Relaxed structures: CuMoO4

In CuMoO4, one Mo atom in 4 was replaced by Li, Co or Ru. All runs used one cell of 24 atoms, in which the atoms and the lattice relaxed.

Li substituting for Mo in CuMoO4 (P-1), 1 in 4, spin-polarized, not the ground state, relaxed in r2SCAN:
24
Lattice="-4.3587 4.8579 0.0731 4.7626 4.8493 0.1191 3.6496 -0.1816 -5.8132" pbc="T T T"
O 5.11 1.925 -5.116
O 2.51 4.915 -5.144
Mo 6.327 3.704 -5.039
Mo 1.79 3.223 -4.851
O 7.571 4.884 -4.77
O 5.174 6.879 -4.725
O 2.941 2.536 -3.727
Cu -0.173 5.92 -3.584
Cu 4.066 5.916 -3.596
O 5.185 4.397 -3.511
O 0.785 4.281 -3.375
O 2.948 7.362 -3.416
O 0.921 6.907 -2.312
O 3.344 5.056 -2.191
Cu 4.342 3.564 -2.127
Cu -0.172 3.575 -1.981
O -1.114 5.18 -2.022
O 0.953 2.109 -1.928
Li 2.283 6.276 -1.176
Mo -2.344 6.002 -0.782
O -1.203 2.82 -0.661
O -3.277 4.554 -0.553
O -0.909 7.648 -0.565
O 1.583 4.676 -0.3

Li substituting for Mo in CuMoO4 (P-1), 1 in 4, spin-polarized, not the ground state, relaxed in PBEsol:
24
Lattice="-4.3434 4.8541 0.0886 4.737 4.8381 0.1047 3.6524 -0.1859 -5.8118" pbc="T T T"
O 5.113 1.934 -5.118
O 2.537 4.924 -5.132
Mo 6.302 3.686 -5.026
Mo 1.774 3.229 -4.865
O 7.561 4.868 -4.777
O 5.15 6.852 -4.724
O 2.93 2.537 -3.736
Cu -0.176 5.914 -3.598
Cu 4.038 5.905 -3.609
O 5.162 4.381 -3.524
O 0.798 4.277 -3.382
O 2.938 7.354 -3.395
O 0.905 6.899 -2.305
O 3.325 5.04 -2.192
Cu 4.32 3.548 -2.125
Cu -0.173 3.551 -1.996
O -1.104 5.171 -2.013
O 0.963 2.094 -1.93
Li 2.274 6.265 -1.179
Mo -2.303 5.995 -0.77
O -1.197 2.819 -0.659
O -3.252 4.541 -0.507
O -0.904 7.627 -0.544
O 1.574 4.665 -0.318

Co substituting for Mo in CuMoO4 (P-1), 1 in 4, spin-polarized, not the ground state, relaxed in r2SCAN:
24
Lattice="-4.3836 4.8201 0.1199 4.8047 4.8358 -0.0779 3.8286 -0.094 -5.766" pbc="T T T"
O 7.35 5.076 -5.367
O 2.844 4.941 -5.194
O 5.331 2.004 -5.106
O 5.46 6.806 -5.137
Mo 6.515 3.595 -4.817
Mo 1.962 3.423 -4.742
Cu 4.295 5.971 -3.784
O 3.136 2.651 -3.683
O 3.31 7.61 -3.675
O 5.343 4.329 -3.591
Cu -0.032 5.987 -3.562
O 0.822 4.278 -3.53
O 3.411 5.238 -2.214
O 0.948 2.03 -2.067
O -1.113 5.231 -2.108
Cu 4.482 3.611 -1.955
O 1.212 6.82 -2.018
Cu -0.071 3.62 -1.889
Co 2.328 6.018 -0.951
Mo -2.286 6.008 -0.916
O -1.322 2.739 -0.682
O 1.359 4.593 -0.63
O -1.055 7.588 -0.609
O -3.233 4.578 -0.463

Co substituting for Mo in CuMoO4 (P-1), 1 in 4, spin-polarized, not the ground state, relaxed in PBEsol (doubtful):
24
Lattice="-4.3318 4.7876 0.1628 4.7771 4.8278 -0.0318 3.7931 -0.1356 -5.7779" pbc="T T T"
O 7.341 5.033 -5.335
O 2.835 4.876 -5.174
O 5.254 1.968 -5.12
O 5.43 6.731 -5.081
Mo 6.395 3.589 -4.839
Mo 1.906 3.386 -4.709
Cu 4.268 5.944 -3.736
O 3.253 7.502 -3.68
O 3.095 2.62 -3.649
O 0.79 4.231 -3.492
O 5.287 4.333 -3.531
Cu -0.062 5.937 -3.546
O 3.431 5.217 -2.157
O -1.071 5.17 -2.064
O 0.938 2.016 -2.049
O 1.237 6.782 -1.978
Cu 4.506 3.565 -1.903
Cu -0.063 3.572 -1.823
Mo -2.218 5.979 -0.852
Co 2.377 6.015 -0.899
O -1.299 2.714 -0.654
O 1.416 4.53 -0.546
O -0.995 7.514 -0.542
O -3.191 4.534 -0.405

Ru substituting for Mo in CuMoO4 (P-1), 1 in 4, spin-polarized, not the ground state, relaxed in r2SCAN (doubtful):
24
Lattice="-4.4604 4.8416 0.102 4.8435 4.8065 -0.0508 3.8461 -0.1155 -5.8613" pbc="T T T"
O 7.439 4.971 -5.39
O 2.83 4.929 -5.281
O 5.344 1.95 -5.188
O 5.467 6.8 -5.186
Mo 6.567 3.499 -4.853
Mo 1.899 3.491 -4.766
O 3.077 2.645 -3.779
Cu 4.336 5.919 -3.844
O 5.399 4.278 -3.67
Cu -0.218 5.964 -3.727
O 3.288 7.545 -3.732
O 0.774 4.307 -3.575
O 3.452 5.225 -2.259
O 0.955 2.026 -2.072
O -1.161 5.247 -2.138
O 1.186 6.872 -2.083
Cu 4.509 3.598 -1.977
Cu -0.113 3.615 -1.909
Mo -2.338 6.041 -0.951
Ru 2.317 6.056 -0.988
O -1.309 2.737 -0.668
O 1.402 4.542 -0.612
O -1.104 7.56 -0.605
O -3.249 4.576 -0.469

Ru substituting for Mo in CuMoO4 (P-1), 1 in 4, spin-polarized, not the ground state, relaxed in PBEsol (doubtful):
24
Lattice="-4.4099 4.8343 0.1524 4.7852 4.7973 -0.1309 3.883 -0.1016 -5.883" pbc="T T T"
O 7.427 4.975 -5.459
O 5.341 1.967 -5.258
O 2.889 4.969 -5.302
O 5.493 6.778 -5.278
Mo 6.52 3.495 -4.908
Mo 1.916 3.523 -4.79
Cu 4.327 5.927 -3.924
O 3.106 2.69 -3.782
Cu -0.2 5.979 -3.762
O 5.366 4.287 -3.729
O 3.305 7.537 -3.733
O 0.801 4.328 -3.61
O 3.487 5.247 -2.243
O 0.967 2.015 -2.122
O -1.112 5.243 -2.142
O 1.163 6.812 -2.109
Cu 4.531 3.574 -1.98
Cu -0.055 3.617 -1.857
Ru 2.34 6.015 -1.035
Mo -2.265 6.022 -0.948
O -1.286 2.718 -0.654
O 1.346 4.538 -0.657
O -1.096 7.564 -0.597
O -3.212 4.541 -0.459
